Relaxed structures: MnRh5Se8

In MnRh5Se8, one Rh atom in 10 (4-fold site) was replaced by Mo or Ir. All runs used one cell of 28 atoms, in which the atoms and the lattice relaxed.

Mo substituting for Rh (4-fold site) in MnRh5Se8 (I-4m2), 1 in 10, spin-polarized, relaxed in PBEsol (doubtful):
{"group": "P-4m2", "cell": {"a": 7.289, "c": 10.219}, "sites": [["Mn", "2g", 0, 0.5, 0.2505], ["Mo", "1a", 0, 0, 0], ["Rh", "1c", 0.5, 0.5, 0.5], ["Rh", "4j", 0, 0.2525, 0.624], ["Rh", "4k", 0.2511, 0.5, 0.8725], ["Se", "4j", 0, 0.2306, 0.3835], ["Se", "4j", 0, 0.2701, 0.8663], ["Se", "4k", 0.2305, 0.5, 0.6308], ["Se", "4k", 0.2702, 0.5, 0.1163]]}

Mo substituting for Rh (4-fold site) in MnRh5Se8 (I-4m2), 1 in 10, spin-polarized, relaxed in r2SCAN (doubtful):
{"group": "P-4m2", "cell": {"a": 7.44, "c": 10.337}, "sites": [["Mn", "2g", 0, 0.5, 0.251], ["Mo", "1a", 0, 0, 0], ["Rh", "1c", 0.5, 0.5, 0.5], ["Rh", "4j", 0, 0.2514, 0.6242], ["Rh", "4k", 0.2514, 0.5, 0.8732], ["Se", "4j", 0, 0.224, 0.3861], ["Se", "4j", 0, 0.2769, 0.8673], ["Se", "4k", 0.2264, 0.5, 0.6324], ["Se", "4k", 0.2758, 0.5, 0.1148]]}

Ir substituting for Rh (4-fold site) in MnRh5Se8 (I-4m2), 1 in 10, spin-polarized, relaxed in PBEsol:
{"group": "P-4m2", "cell": {"a": 7.216, "c": 10.308}, "sites": [["Ir", "1a", 0, 0, 0], ["Mn", "2g", 0, 0.5, 0.2501], ["Rh", "1c", 0.5, 0.5, 0.5], ["Rh", "4j", 0, 0.2507, 0.6254], ["Rh", "4k", 0.2491, 0.5, 0.875], ["Se", "4j", 0, 0.2345, 0.3847], ["Se", "4j", 0, 0.2657, 0.8641], ["Se", "4k", 0.2332, 0.5, 0.6363], ["Se", "4k", 0.2657, 0.5, 0.1156]]}

Ir substituting for Rh (4-fold site) in MnRh5Se8 (I-4m2), 1 in 10, spin-polarized, relaxed in r2SCAN (doubtful):
{"group": "P-4m2", "cell": {"a": 7.36, "c": 10.423}, "sites": [["Ir", "1a", 0, 0, 0], ["Mn", "2g", 0, 0.5, 0.2502], ["Rh", "1c", 0.5, 0.5, 0.5], ["Rh", "4j", 0, 0.2505, 0.626], ["Rh", "4k", 0.249, 0.5, 0.8753], ["Se", "4j", 0, 0.2272, 0.387], ["Se", "4j", 0, 0.2692, 0.8656], ["Se", "4k", 0.2281, 0.5, 0.6368], ["Se", "4k", 0.273, 0.5, 0.1136]]}
